Relaxed structures: Sc2Ru3Sn

In Sc2Ru3Sn, every Sn atom was replaced by Al, Ga or In. Each began in the structure of Sc2Ru3Sn, and the atoms and the lattice relaxed within its symmetry.

Sc2Ru3Sn (Cmmm), relaxed in PBEsol (our DFT code):
{"group": "Cmmm", "cell": {"a": 4.424, "b": 13.417, "c": 3.221}, "sites": [["Ru", "2c", 0, 0.5, 0.5], ["Ru", "4j", 0, 0.1662, 0.5], ["Sc", "4i", 0, 0.3347, 0], ["Sn", "2a", 0, 0, 0]]}

Sc2Ru3Sn (Cmmm), relaxed in rev-vdW-DF2 (VASP):
{"group": "Cmmm", "cell": {"a": 4.453, "b": 13.505, "c": 3.24}, "sites": [["Ru", "2c", 0, 0.5, 0.5], ["Ru", "4j", 0, 0.1663, 0.5], ["Sc", "4i", 0, 0.3345, 0], ["Sn", "2a", 0, 0, 0]]}

Sc2Ru3Sn (Cmmm), relaxed in r2SCAN+SOC (our DFT code):
{"group": "Cmmm", "cell": {"a": 4.452, "b": 13.518, "c": 3.244}, "sites": [["Ru", "2c", 0, 0.5, 0.5], ["Ru", "4j", 0, 0.1655, 0.5], ["Sc", "4i", 0, 0.3348, 0], ["Sn", "2a", 0, 0, 0]]}

Sc2Ru3Sn (Cmmm), relaxed in OFR2 (VASP):
{"group": "Cmmm", "cell": {"a": 4.437, "b": 13.461, "c": 3.233}, "sites": [["Ru", "2c", 0, 0.5, 0.5], ["Ru", "4j", 0, 0.1655, 0.5], ["Sc", "4i", 0, 0.3346, 0], ["Sn", "2a", 0, 0, 0]]}

Sc2Ru3Sn (Cmmm), relaxed in HSE06 (our DFT code):
{"group": "Cmmm", "cell": {"a": 4.447, "b": 13.481, "c": 3.226}, "sites": [["Ru", "2c", 0, 0.5, 0.5], ["Ru", "4j", 0, 0.1649, 0.5], ["Sc", "4i", 0, 0.3343, 0], ["Sn", "2a", 0, 0, 0]]}

Sc2Ru3Sn (Cmmm), relaxed in HSE12s (our DFT code):
{"group": "Cmmm", "cell": {"a": 4.438, "b": 13.465, "c": 3.221}, "sites": [["Ru", "2c", 0, 0.5, 0.5], ["Ru", "4j", 0, 0.1648, 0.5], ["Sc", "4i", 0, 0.3343, 0], ["Sn", "2a", 0, 0, 0]]}

Sc2Ru3Al (Cmmm), relaxed in PBEsol (our DFT code):
{"group": "Cmmm", "cell": {"a": 4.321, "b": 13.122, "c": 3.169}, "sites": [["Al", "2a", 0, 0, 0], ["Ru", "2c", 0, 0.5, 0.5], ["Ru", "4j", 0, 0.161, 0.5], ["Sc", "4i", 0, 0.3372, 0]]}

Sc2Ru3Al (Cmmm), relaxed in OFR2 (VASP):
{"group": "Cmmm", "cell": {"a": 4.339, "b": 13.148, "c": 3.182}, "sites": [["Al", "2a", 0, 0, 0], ["Ru", "2c", 0, 0.5, 0.5], ["Ru", "4j", 0, 0.1604, 0.5], ["Sc", "4i", 0, 0.3372, 0]]}

Sc2Ru3Al (Cmmm), relaxed in HSE06 (our DFT code):
{"group": "Cmmm", "cell": {"a": 4.352, "b": 13.153, "c": 3.174}, "sites": [["Al", "2a", 0, 0, 0], ["Ru", "2c", 0, 0.5, 0.5], ["Ru", "4j", 0, 0.1601, 0.5], ["Sc", "4i", 0, 0.3374, 0]]}

Sc2Ru3Al (Cmmm), relaxed in HSE12s (our DFT code):
{"group": "Cmmm", "cell": {"a": 4.347, "b": 13.133, "c": 3.169}, "sites": [["Al", "2a", 0, 0, 0], ["Ru", "2c", 0, 0.5, 0.5], ["Ru", "4j", 0, 0.1603, 0.5], ["Sc", "4i", 0, 0.3375, 0]]}

Sc2Ru3Ga (Cmmm), relaxed in PBEsol (our DFT code):
{"group": "Cmmm", "cell": {"a": 4.293, "b": 13.085, "c": 3.196}, "sites": [["Ga", "2a", 0, 0, 0], ["Ru", "2c", 0, 0.5, 0.5], ["Ru", "4j", 0, 0.1613, 0.5], ["Sc", "4i", 0, 0.3376, 0]]}

Sc2Ru3Ga (Cmmm), relaxed in r2SCAN+SOC (our DFT code):
{"group": "Cmmm", "cell": {"a": 4.328, "b": 13.18, "c": 3.214}, "sites": [["Ga", "2a", 0, 0, 0], ["Ru", "2c", 0, 0.5, 0.5], ["Ru", "4j", 0, 0.1606, 0.5], ["Sc", "4i", 0, 0.3377, 0]]}

Sc2Ru3Ga (Cmmm), relaxed in OFR2 (VASP):
{"group": "Cmmm", "cell": {"a": 4.313, "b": 13.114, "c": 3.208}, "sites": [["Ga", "2a", 0, 0, 0], ["Ru", "2c", 0, 0.5, 0.5], ["Ru", "4j", 0, 0.1605, 0.5], ["Sc", "4i", 0, 0.3374, 0]]}

Sc2Ru3Ga (Cmmm), relaxed in HSE06 (our DFT code):
{"group": "Cmmm", "cell": {"a": 4.324, "b": 13.168, "c": 3.198}, "sites": [["Ga", "2a", 0, 0, 0], ["Ru", "2c", 0, 0.5, 0.5], ["Ru", "4j", 0, 0.1609, 0.5], ["Sc", "4i", 0, 0.3374, 0]]}

Sc2Ru3Ga (Cmmm), relaxed in HSE12s (our DFT code):
{"group": "Cmmm", "cell": {"a": 4.322, "b": 13.141, "c": 3.193}, "sites": [["Ga", "2a", 0, 0, 0], ["Ru", "2c", 0, 0.5, 0.5], ["Ru", "4j", 0, 0.1611, 0.5], ["Sc", "4i", 0, 0.3374, 0]]}

Sc2Ru3In (Cmmm), relaxed in rev-vdW-DF2 (VASP):
{"group": "Cmmm", "cell": {"a": 4.443, "b": 13.49, "c": 3.26}, "sites": [["In", "2a", 0, 0, 0], ["Ru", "2c", 0, 0.5, 0.5], ["Ru", "4j", 0, 0.1692, 0.5], ["Sc", "4i", 0, 0.336, 0]]}

Sc2Ru3In (Cmmm), relaxed in r2SCAN+SOC (our DFT code):
{"group": "Cmmm", "cell": {"a": 4.448, "b": 13.519, "c": 3.256}, "sites": [["In", "2a", 0, 0, 0], ["Ru", "2c", 0, 0.5, 0.5], ["Ru", "4j", 0, 0.1682, 0.5], ["Sc", "4i", 0, 0.3359, 0]]}

Sc2Ru3In (Cmmm), relaxed in OFR2 (VASP):
{"group": "Cmmm", "cell": {"a": 4.43, "b": 13.455, "c": 3.247}, "sites": [["In", "2a", 0, 0, 0], ["Ru", "2c", 0, 0.5, 0.5], ["Ru", "4j", 0, 0.1683, 0.5], ["Sc", "4i", 0, 0.3358, 0]]}

Sc2Ru3In (Cmmm), relaxed in HSE06 (our DFT code):
{"group": "Cmmm", "cell": {"a": 4.437, "b": 13.506, "c": 3.244}, "sites": [["In", "2a", 0, 0, 0], ["Ru", "2c", 0, 0.5, 0.5], ["Ru", "4j", 0, 0.1679, 0.5], ["Sc", "4i", 0, 0.3352, 0]]}

Sc2Ru3In (Cmmm), relaxed in HSE12s (our DFT code):
{"group": "Cmmm", "cell": {"a": 4.437, "b": 13.484, "c": 3.238}, "sites": [["In", "2a", 0, 0, 0], ["Ru", "2c", 0, 0.5, 0.5], ["Ru", "4j", 0, 0.168, 0.5], ["Sc", "4i", 0, 0.3353, 0]]}

Sc2Ru3Ga (Cmmm), held on the lattice of Sc2Ru3Sn, relaxed in r2SCAN (our DFT code):
{"group": "Cmmm", "cell": {"a": 4.452, "b": 13.516, "c": 3.243}, "sites": [["Ga", "2a", 0, 0, 0], ["Ru", "2c", 0, 0.5, 0.5], ["Ru", "4j", 0, 0.1596, 0.5], ["Sc", "4i", 0, 0.3378, 0]]}

Sc2Ru3Ga (Cmmm), held on the lattice of Sc2Ru3Sn, relaxed in PBEsol (our DFT code):
{"group": "Cmmm", "cell": {"a": 4.424, "b": 13.417, "c": 3.221}, "sites": [["Ga", "2a", 0, 0, 0], ["Ru", "2c", 0, 0.5, 0.5], ["Ru", "4j", 0, 0.1602, 0.5], ["Sc", "4i", 0, 0.3376, 0]]}

Sc2Ru3Ga (Cmmm), held on the lattice of Sc2Ru3Sn, relaxed in r2SCAN+SOC (our DFT code):
{"group": "Cmmm", "cell": {"a": 4.452, "b": 13.517, "c": 3.244}, "sites": [["Ga", "2a", 0, 0, 0], ["Ru", "2c", 0, 0.5, 0.5], ["Ru", "4j", 0, 0.1595, 0.5], ["Sc", "4i", 0, 0.3377, 0]]}

Sc2Ru3Ga (Cmmm), held on the lattice of Sc2Ru3Sn, relaxed in OFR2 (VASP):
{"group": "Cmmm", "cell": {"a": 4.438, "b": 13.46, "c": 3.233}, "sites": [["Ga", "2a", 0, 0, 0], ["Ru", "2c", 0, 0.5, 0.5], ["Ru", "4j", 0, 0.1594, 0.5], ["Sc", "4i", 0, 0.3374, 0]]}

Sc2Ru3Ga (Cmmm), held on the lattice of Sc2Ru3Sn, relaxed in HSE06 (our DFT code):
{"group": "Cmmm", "cell": {"a": 4.446, "b": 13.481, "c": 3.226}, "sites": [["Ga", "2a", 0, 0, 0], ["Ru", "2c", 0, 0.5, 0.5], ["Ru", "4j", 0, 0.1602, 0.5], ["Sc", "4i", 0, 0.3375, 0]]}

Sc2Ru3Ga (Cmmm), held on the lattice of Sc2Ru3Sn, relaxed in HSE12s (our DFT code):
{"group": "Cmmm", "cell": {"a": 4.437, "b": 13.463, "c": 3.221}, "sites": [["Ga", "2a", 0, 0, 0], ["Ru", "2c", 0, 0.5, 0.5], ["Ru", "4j", 0, 0.1606, 0.5], ["Sc", "4i", 0, 0.3375, 0]]}
